Computed properties of CoPbF6 (R-3)

This crystal was derived from NiPbF6 (R-3) by replacing Ni by Co.

The geometry is from PBEsol (our DFT code, 420 eV cutoff) under symmetry constraints. Values from the machine-learned potential PET-OMat-S and r2SCAN (our DFT code) follow a separate relaxation.

Computing times, on virtual CPUs of a shared AMD EPYC server
Method | k-points | One run
PBEsol (our DFT code) | 9×9×9 | 89 s on 1 CPU
r2SCAN (our DFT code) | 9×9×9 | 64 s on 1 CPU
HSE06 (VASP) | 5×5×5 | not given
PET-OMat-S | n/a | under 1 s on 1 CPU
One run is the wall time to compute the 8-atom cell from scratch, at fixed geometry with those k-points, plus any analysis of its bands, orbitals and charges, which differs between methods.

A machine-learned potential finds that this structure, once disturbed, distorts and gains at least 9 meV per atom. PBEsol often misses the gap of magnetic compounds like this one. Bulk CoPbF6 was computed with parallel spins. At its relaxed geometry under PBEsol, the lower of two antiparallel starts ends about 30 meV per magnetic atom higher, and no other order was tried.

Property | Method and value
Formation energy (eV/atom) | PBEsol gives −1.867, r2SCAN gives −2.176
Spin moment per atom (μB) | PBEsol gives 0.42, r2SCAN gives 0.38
Volume per atom (Å³) | PBEsol gives 15.26, PET-OMat-S gives 15.28, r2SCAN gives 13.89
Bulk modulus (GPa) | PBEsol gives 9, PET-OMat-S gives 18, r2SCAN gives 26

It has no band gap in PBEsol, and the states at the Fermi level are mainly Co d. The hybrid HSE06 in our DFT code has no result, as its electronic state failed the program's own checks. PBEsol+DMFT in the program w2dynamics has no result, as it moved more charge than its fixed density allows.

At 0 K, PBEsol finds no imaginary vibration at the zone centre.

The crystal is trigonal (R-3). Its primitive cell in POSCAR format:
CoPbF6
1.0
2.7124 1.566 4.7916
-2.7124 1.566 4.7916
0 -3.132 4.7916
F Co Pb
6 1 1
Direct
0.1565 0.394 0.7213
0.8435 0.606 0.2787
0.394 0.7213 0.1565
0.606 0.2787 0.8435
0.7213 0.1565 0.394
0.2787 0.8435 0.606
0.5 0.5 0.5
0 0 0